Relaxed structures: Zr2Se3Te

Sheets with different numbers of (100) layers were taken from layered Zr2Se3Te, stacked as in the bulk. Indices refer to the conventional cell of the ordered crystal (Cc). On the hexagonal axes of the simpler crystal in which Se and Te aren't told apart, (100) is of the type {0001}. Each sheet stands free in vacuum, and its atoms and in-plane lattice relaxed.

Zr2Se3Te (Cc), relaxed in rVV10 (our DFT code):
{"group": "Cc", "cell": {"a": 13.812, "b": 7.747, "c": 6.709, "beta": 108.53}, "sites": [["Se", "4a", 0.1195, 0.3758, 0.2389], ["Se", "4a", 0.1197, 0.1265, 0.748], ["Se", "4a", 0.3789, 0.375, 0.753], ["Te", "4a", 0.3579, 0.1256, 0.2381], ["Zr", "4a", 0.0045, 0.3705, 0.4981], ["Zr", "4a", 0.4989, 0.3778, 0.4993]]}

Zr2Se3Te (Cc), relaxed in r2SCAN+D3(BJ) (our DFT code):
{"group": "Cc", "cell": {"a": 13.812, "b": 7.68, "c": 6.652, "beta": 108.44}, "sites": [["Se", "4a", 0.1168, 0.3765, 0.2376], ["Se", "4a", 0.1175, 0.1266, 0.7463], ["Se", "4a", 0.3817, 0.376, 0.7542], ["Te", "4a", 0.3603, 0.1259, 0.2396], ["Zr", "4a", 0.0034, 0.3716, 0.4975], ["Zr", "4a", 0.4997, 0.3788, 0.5002]]}

A sheet of Zr2Se3Te (Cc), 1 layer, relaxed in HSE06+D3 (VASP):
12
Lattice="6.6392 0 0 0 7.668 0 0 0 16.4289" pbc="T T F"
Se 4.44 0.977 6.521
Se 1.069 2.891 6.545
Se 4.388 4.777 6.545
Se 1.12 6.691 6.521
Zr 3.29 2.847 8.043
Zr 6.61 4.821 8.043
Zr 0.003 0.933 8.055
Zr 3.323 6.735 8.055
Se 2.2 0.945 9.603
Se 5.52 6.723 9.603
Te 5.523 2.859 9.909
Te 2.203 4.809 9.909

A sheet of Zr2Se3Te (Cc), 1 layer, relaxed in rVV10 (our DFT code):
12
Lattice="6.7107 0 0 0 7.7561 0 0 0 16.4289" pbc="T T F"
Se 4.489 0.988 6.494
Se 1.08 2.92 6.516
Se 4.435 4.836 6.516
Se 1.134 6.768 6.494
Zr 3.325 2.87 8.03
Zr 6.681 4.886 8.03
Zr 0.001 0.952 8.06
Zr 3.356 6.804 8.06
Se 2.226 0.963 9.636
Se 5.581 6.793 9.636
Te 5.582 2.892 9.941
Te 2.226 4.864 9.941

A sheet of Zr2Se3Te (Cc), 1 layer, relaxed in r2SCAN+D3(BJ) (our DFT code):
12
Lattice="6.6625 0 0 0 7.6978 0 0 0 16.4289" pbc="T T F"
Se 4.455 0.981 6.521
Se 1.073 2.903 6.546
Se 4.404 4.795 6.546
Se 1.124 6.717 6.521
Zr 3.301 2.857 8.04
Zr 6.633 4.841 8.04
Zr 0.003 0.937 8.055
Zr 3.334 6.761 8.055
Se 2.208 0.949 9.603
Se 5.54 6.749 9.603
Te 5.542 2.87 9.912
Te 2.211 4.828 9.912

A sheet of Zr2Se3Te (Cc), 2 layers, relaxed in HSE06+D3 (VASP):
24
Lattice="6.6323 0 0 0 7.6592 0 0 0 22.9783" pbc="T T F"
Se 4.429 0.972 6.458
Se 1.059 2.885 6.479
Se 4.375 4.775 6.479
Se 1.113 6.687 6.458
Zr 6.629 0.931 7.998
Zr 3.279 2.843 7.974
Zr 6.595 4.816 7.974
Zr 3.312 6.728 7.998
Se 2.192 0.946 9.546
Se 5.508 6.713 9.546
Te 5.508 2.859 9.837
Te 2.192 4.8 9.837
Se 3.297 2.854 13.138
Se 6.613 4.805 13.138
Se 6.562 0.942 13.156
Se 3.246 6.718 13.156
Zr 2.148 0.985 14.651
Zr 5.496 2.897 14.674
Zr 2.18 4.763 14.674
Zr 5.465 6.675 14.651
Se 1.06 2.884 16.218
Se 4.377 4.776 16.218
Te 4.378 0.971 16.522
Te 1.062 6.688 16.522

A sheet of Zr2Se3Te (Cc), 2 layers, relaxed in rVV10 (our DFT code):
24
Lattice="6.7081 0 0 0 7.7528 0 0 0 22.9783" pbc="T T F"
Se 4.481 0.982 6.485
Se 1.067 2.914 6.502
Se 4.421 4.839 6.502
Se 1.127 6.771 6.485
Zr 3.311 2.87 8.01
Zr 6.665 4.883 8.01
Zr 6.7 0.946 8.06
Zr 3.346 6.806 8.06
Se 2.217 0.965 9.642
Se 5.571 6.788 9.642
Te 5.567 2.897 9.92
Te 2.213 4.856 9.92
Se 6.64 0.958 13.065
Se 3.34 2.89 13.057
Se 6.694 4.863 13.057
Se 3.286 6.795 13.065
Zr 2.175 1.004 14.579
Zr 5.559 2.923 14.631
Zr 2.204 4.83 14.631
Zr 5.529 6.748 14.579
Se 1.078 2.91 16.198
Se 4.432 4.843 16.198
Te 4.43 0.98 16.501
Te 1.076 6.773 16.501

A sheet of Zr2Se3Te (Cc), 2 layers, relaxed in r2SCAN+D3(BJ) (our DFT code):
24
Lattice="6.6575 0 0 0 7.6917 0 0 0 22.9783" pbc="T T F"
Se 4.446 0.974 6.517
Se 1.06 2.894 6.536
Se 4.389 4.797 6.536
Se 1.117 6.717 6.517
Zr 3.29 2.853 8.023
Zr 6.618 4.839 8.023
Zr 6.653 0.934 8.058
Zr 3.324 6.757 8.058
Se 2.2 0.952 9.608
Se 5.528 6.739 9.608
Te 5.526 2.873 9.891
Te 2.197 4.819 9.891
Se 6.59 0.945 13.097
Se 3.311 2.865 13.083
Se 6.639 4.827 13.083
Se 3.261 6.747 13.097
Zr 2.158 0.99 14.59
Zr 5.518 2.907 14.619
Zr 2.189 4.785 14.619
Zr 5.487 6.702 14.59
Se 1.067 2.895 16.16
Se 4.396 4.797 16.16
Te 4.397 0.975 16.468
Te 1.068 6.716 16.468
